Relaxed structures: RuCuAl4

One point defect at a time was put into RuCuAl4: Al vacancy (4-fold site); Ru vacancy. The perfect cell has 24 atoms. Its lattice was held, and the atoms relaxed.

RuCuAl4 (R-3m), relaxed in r2SCAN (VASP):
{"group": "R-3m", "cell": {"a": 4.081, "c": 20.293}, "sites": [["Al", "6c", 0, 0, 0.125], ["Al", "6c", 0, 0, 0.3742], ["Cu", "3b", 0, 0, 0.5], ["Ru", "3a", 0, 0, 0]]}

A neutral Al vacancy (4-fold site) in RuCuAl4 (R-3m), 24-atom cell, relaxed in r2SCAN (VASP):
{"group": "R3m", "cell": {"a": 8.163, "c": 20.293}, "sites": [["Al", "3a", 0, 0, 0.1181], ["Al", "3a", 0, 0, 0.6215], ["Al", "3a", 0, 0, 0.8724], ["Al", "9b", 0.0048, 0.5024, 0.6239], ["Al", "9b", 0.1676, 0.3351, 0.7079], ["Al", "9b", 0.17, 0.3401, 0.2098], ["Al", "9b", 0.1726, 0.3452, 0.4628], ["Cu", "3a", 0, 0, 0.9973], ["Cu", "9b", 0.0029, 0.5014, 0.0024], ["Ru", "3a", 0, 0, 0.4953], ["Ru", "9b", 0.1729, 0.3459, 0.8333]]}

A neutral Al vacancy (4-fold site) in RuCuAl4 (R-3m), 24-atom cell, relaxed in PBEsol (Quantum ESPRESSO):
{"group": "R3m", "cell": {"a": 8.144, "c": 20.248}, "sites": [["Al", "3a", 0, 0, 0.1284], ["Al", "3a", 0, 0, 0.6294], ["Al", "3a", 0, 0, 0.8769], ["Al", "9b", 0.0018, 0.5009, 0.3752], ["Al", "9b", 0.0044, 0.5022, 0.874], ["Al", "9b", 0.0081, 0.5041, 0.622], ["Al", "9b", 0.1683, 0.3365, 0.4592], ["Cu", "3a", 0, 0, 0.7517], ["Cu", "9b", 0.1684, 0.3368, 0.0812], ["Ru", "3a", 0, 0, 0.2535], ["Ru", "9b", 0.0084, 0.5042, 0.2501]]}

A neutral Ru vacancy in RuCuAl4 (R-3m), 24-atom cell, relaxed in r2SCAN (VASP):
{"group": "R-3m", "cell": {"a": 8.163, "c": 20.293}, "sites": [["Al", "6c", 0, 0, 0.1267], ["Al", "6c", 0, 0, 0.3743], ["Al", "18h", 0.002, 0.501, 0.1245], ["Al", "18h", 0.0028, 0.5014, 0.3757], ["Cu", "3b", 0, 0, 0.5], ["Cu", "9d", 0, 0.5, 0.5], ["Ru", "9e", 0, 0.5, 0]]}
